Relaxed structures: MgSc2Se4

In MgSc2Se4, every Sc atom was replaced by Al, Ga or In. Each began in the structure of MgSc2Se4, and the atoms and the lattice relaxed within its symmetry.

MgSc2Se4 (Fd-3m), relaxed in HSE06 (our DFT code):
{"group": "Fd-3m", "origin": 2, "cell": {"a": 11.174}, "sites": [["Mg", "8a", 0.125, 0.125, 0.125], ["Sc", "16d", 0, 0, 0.5], ["Se", "32e", 0.0078, 0.0078, 0.7422]]}

MgSc2Se4 (Fd-3m), relaxed in AM05 (VASP):
{"group": "Fd-3m", "origin": 2, "cell": {"a": 11.125}, "sites": [["Mg", "8a", 0.125, 0.125, 0.125], ["Sc", "16d", 0, 0, 0.5], ["Se", "32e", 0.008, 0.008, 0.742]]}

MgSc2Se4 (Fd-3m), relaxed in r2SCAN0 (our DFT code):
{"group": "Fd-3m", "origin": 2, "cell": {"a": 11.147}, "sites": [["Mg", "8a", 0.125, 0.125, 0.125], ["Sc", "16d", 0, 0, 0.5], ["Se", "32e", 0.0076, 0.0076, 0.7424]]}

MgSc2Se4 (Fd-3m), relaxed in LDA (SIESTA):
{"group": "Fd-3m", "origin": 2, "cell": {"a": 11.038}, "sites": [["Mg", "8a", 0.125, 0.125, 0.125], ["Sc", "16d", 0, 0, 0.5], ["Se", "32e", 0.0082, 0.0082, 0.7418]]}

MgAl2Se4 (Fd-3m), relaxed in HSE06 (our DFT code):
{"group": "Fd-3m", "origin": 2, "cell": {"a": 10.745}, "sites": [["Al", "16d", 0, 0, 0.5], ["Mg", "8a", 0.125, 0.125, 0.125], ["Se", "32e", 0.0117, 0.0117, 0.7383]]}

MgAl2Se4 (Fd-3m), relaxed in AM05 (VASP):
{"group": "Fd-3m", "origin": 2, "cell": {"a": 10.75}, "sites": [["Al", "16d", 0, 0, 0.5], ["Mg", "8a", 0.125, 0.125, 0.125], ["Se", "32e", 0.0118, 0.0118, 0.7382]]}

MgAl2Se4 (Fd-3m), relaxed in r2SCAN0 (our DFT code):
{"group": "Fd-3m", "origin": 2, "cell": {"a": 10.706}, "sites": [["Al", "16d", 0, 0, 0.5], ["Mg", "8a", 0.125, 0.125, 0.125], ["Se", "32e", 0.0115, 0.0115, 0.7385]]}

MgAl2Se4 (Fd-3m), relaxed in LDA (SIESTA):
{"group": "Fd-3m", "origin": 2, "cell": {"a": 10.712}, "sites": [["Al", "16d", 0, 0, 0.5], ["Mg", "8a", 0.125, 0.125, 0.125], ["Se", "32e", 0.0115, 0.0115, 0.7385]]}

MgGa2Se4 (Fd-3m), relaxed in PBEsol (our DFT code):
{"group": "Fd-3m", "origin": 2, "cell": {"a": 10.831}, "sites": [["Ga", "16d", 0, 0, 0.5], ["Mg", "8a", 0.125, 0.125, 0.125], ["Se", "32e", 0.0111, 0.0111, 0.7389]]}

MgGa2Se4 (Fd-3m), relaxed in r2SCAN (our DFT code):
{"group": "Fd-3m", "origin": 2, "cell": {"a": 10.869}, "sites": [["Ga", "16d", 0, 0, 0.5], ["Mg", "8a", 0.125, 0.125, 0.125], ["Se", "32e", 0.0108, 0.0108, 0.7392]]}

MgGa2Se4 (Fd-3m), relaxed in AM05 (VASP):
{"group": "Fd-3m", "origin": 2, "cell": {"a": 10.855}, "sites": [["Ga", "16d", 0, 0, 0.5], ["Mg", "8a", 0.125, 0.125, 0.125], ["Se", "32e", 0.0113, 0.0113, 0.7387]]}

MgGa2Se4 (Fd-3m), relaxed in r2SCAN0 (our DFT code):
{"group": "Fd-3m", "origin": 2, "cell": {"a": 10.803}, "sites": [["Ga", "16d", 0, 0, 0.5], ["Mg", "8a", 0.125, 0.125, 0.125], ["Se", "32e", 0.011, 0.011, 0.739]]}

MgGa2Se4 (Fd-3m), relaxed in LDA (SIESTA):
{"group": "Fd-3m", "origin": 2, "cell": {"a": 10.828}, "sites": [["Ga", "16d", 0, 0, 0.5], ["Mg", "8a", 0.125, 0.125, 0.125], ["Se", "32e", 0.0109, 0.0109, 0.7391]]}

MgIn2Se4 (Fd-3m), relaxed in HSE06 (our DFT code):
{"group": "Fd-3m", "origin": 2, "cell": {"a": 11.327}, "sites": [["In", "16d", 0, 0, 0.5], ["Mg", "8a", 0.125, 0.125, 0.125], ["Se", "32e", 0.0075, 0.0075, 0.7425]]}

MgIn2Se4 (Fd-3m), relaxed in AM05 (VASP):
{"group": "Fd-3m", "origin": 2, "cell": {"a": 11.322}, "sites": [["In", "16d", 0, 0, 0.5], ["Mg", "8a", 0.125, 0.125, 0.125], ["Se", "32e", 0.0076, 0.0076, 0.7424]]}

MgIn2Se4 (Fd-3m), relaxed in r2SCAN0 (our DFT code):
{"group": "Fd-3m", "origin": 2, "cell": {"a": 11.268}, "sites": [["In", "16d", 0, 0, 0.5], ["Mg", "8a", 0.125, 0.125, 0.125], ["Se", "32e", 0.0074, 0.0074, 0.7426]]}

MgIn2Se4 (Fd-3m), relaxed in LDA (SIESTA):
{"group": "Fd-3m", "origin": 2, "cell": {"a": 11.277}, "sites": [["In", "16d", 0, 0, 0.5], ["Mg", "8a", 0.125, 0.125, 0.125], ["Se", "32e", 0.0075, 0.0075, 0.7425]]}

MgGa2Se4 (Fd-3m), held on the lattice of MgSc2Se4, relaxed in HSE06 (our DFT code):
{"group": "Fd-3m", "origin": 2, "cell": {"a": 11.174}, "sites": [["Ga", "16d", 0, 0, 0.5], ["Mg", "8a", 0.125, 0.125, 0.125], ["Se", "32e", 0.0123, 0.0123, 0.7377]]}

MgGa2Se4 (Fd-3m), held on the lattice of MgSc2Se4, relaxed in PBEsol (our DFT code):
{"group": "Fd-3m", "origin": 2, "cell": {"a": 11.09}, "sites": [["Ga", "16d", 0, 0, 0.5], ["Mg", "8a", 0.125, 0.125, 0.125], ["Se", "32e", 0.0121, 0.0121, 0.7379]]}

MgGa2Se4 (Fd-3m), held on the lattice of MgSc2Se4, relaxed in r2SCAN (our DFT code):
{"group": "Fd-3m", "origin": 2, "cell": {"a": 11.175}, "sites": [["Ga", "16d", 0, 0, 0.5], ["Mg", "8a", 0.125, 0.125, 0.125], ["Se", "32e", 0.0118, 0.0118, 0.7382]]}

MgGa2Se4 (Fd-3m), held on the lattice of MgSc2Se4, relaxed in AM05 (VASP):
{"group": "Fd-3m", "origin": 2, "cell": {"a": 11.125}, "sites": [["Ga", "16d", 0, 0, 0.5], ["Mg", "8a", 0.125, 0.125, 0.125], ["Se", "32e", 0.0123, 0.0123, 0.7377]]}

MgGa2Se4 (Fd-3m), held on the lattice of MgSc2Se4, relaxed in r2SCAN0 (our DFT code):
{"group": "Fd-3m", "origin": 2, "cell": {"a": 11.147}, "sites": [["Ga", "16d", 0, 0, 0.5], ["Mg", "8a", 0.125, 0.125, 0.125], ["Se", "32e", 0.0122, 0.0122, 0.7378]]}

MgGa2Se4 (Fd-3m), held on the lattice of MgSc2Se4, relaxed in LDA (SIESTA):
{"group": "Fd-3m", "origin": 2, "cell": {"a": 11.039}, "sites": [["Ga", "16d", 0, 0, 0.5], ["Mg", "8a", 0.125, 0.125, 0.125], ["Se", "32e", 0.0117, 0.0117, 0.7383]]}
